Computed properties of NbSI2 (C2)

This crystal was derived from NbOBr2 (C2) by replacing O by S, then replacing Br by I.

We optimised the atoms and lattice with plane-wave HSE06+D3 in VASP, keeping the symmetry. For comparison we relaxed it with r2SCAN+D3(BJ) (VASP) and the machine-learned potential PET-OMAD-S+D3(BJ).

Computing times, on virtual CPUs of a shared Intel Xeon server
Method | k-points | One run
HSE06+D3 (VASP) | 4×3×4 | not given
r2SCAN+D3(BJ) (VASP) | 6×4×6 | not given
MS2 (GPAW) | 6×4×6 | 6 min on 8 CPUs
TASK (VASP) | 6×4×6 | not given
PBE0 (VASP) | 3×2×3 | not given
PET-OMAD-S+D3(BJ) | n/a | under 1 s on 1 CPU
One run is the wall time to compute the 8-atom cell from scratch, at fixed geometry with those k-points, plus any analysis of its bands, orbitals and charges, which differs between methods. Semilocal runs correct the energies, forces and stresses of HSE06+D3 (VASP) for a coarse k-mesh, and a single run's time leaves them out.

Spin-orbit coupling is left out of the properties listed below, though the crystal holds I. The formation energy's elemental references include the I2 molecule and the S8 molecule. HSE06+D3 (VASP): In tests on layered crystals, this functional mostly had a layer's own lattice within 1%, but put the layers 2 to 3% too far apart. The HSE06+D3 k-mesh is coarse, which can put its gap about 0.05 eV off.

data_NbSI2
_symmetry_space_group_name_H-M 'C2'
_symmetry_Int_Tables_number 5
_cell_length_a 14.625
_cell_length_b 4.826
_cell_length_c 7.495
_cell_angle_alpha 90
_cell_angle_beta 105.81
_cell_angle_gamma 90
loop_
_atom_site_label
_atom_site_fract_x
_atom_site_fract_y
_atom_site_fract_z
S1 0.0007 0.5298 0.272
I1 0.132 0.0579 0.0692
I2 0.1588 0.047 0.5861
Nb1 0.0005 0.9762 0.2901

Property | Method and value
Band gap (eV) | HSE06+D3 gives 1.39, r2SCAN+D3(BJ) gives 0.78
Formation energy (eV/atom) | r2SCAN+D3(BJ) gives −0.913, PET-OMAD-S+D3(BJ) gives −0.842
Volume per atom (Å³) | HSE06+D3 gives 31.81, r2SCAN+D3(BJ) gives 31.47, PET-OMAD-S+D3(BJ) gives 27.95
Bulk modulus (GPa) | PET-OMAD-S+D3(BJ) gives 31

In HSE06+D3 the gap is nearly direct; the valence edge is mainly Nb d and I p. PBE0 typically makes a semiconductor's gap 0.5 eV too wide. The hybrid PBE0 in the program VASP disagrees on the band gap, giving 2.09 eV. LDA in the program GPAW disagrees on the band gap, giving 0.33 eV.

At 0 K, PET-OMAD-S+D3(BJ) finds no imaginary vibration in a supercell of 64 atoms.